Relaxed structures: MgP2H10O10

In MgP2H10O10, one P atom in 4 was replaced by N, Sn or Sb. All runs used one cell of 46 atoms, in which the atoms and the lattice relaxed.

MgP2H10O10 (P-1), relaxed in HSE06+D3 (VASP):
{"group": "P-1", "cell": {"a": 5.047, "b": 6.578, "c": 7.025, "alpha": 112.03, "beta": 98.21, "gamma": 98.77}, "sites": [["H", "2i", 0.231, 0.3265, 0.8944], ["H", "2i", 0.2434, 0.4399, 0.1402], ["H", "2i", 0.3116, 0.8644, 0.2557], ["H", "2i", 0.3792, 0.2997, 0.5793], ["H", "2i", 0.4812, 0.9671, 0.7953], ["Mg", "1a", 0, 0, 0], ["O", "2i", 0.1351, 0.8345, 0.7298], ["O", "2i", 0.2017, 0.3007, 0.6249], ["O", "2i", 0.2287, 0.2985, 0.0203], ["O", "2i", 0.2787, 0.6701, 0.3808], ["O", "2i", 0.3248, 0.9672, 0.1858], ["P", "2i", 0.0593, 0.6689, 0.5055]]}
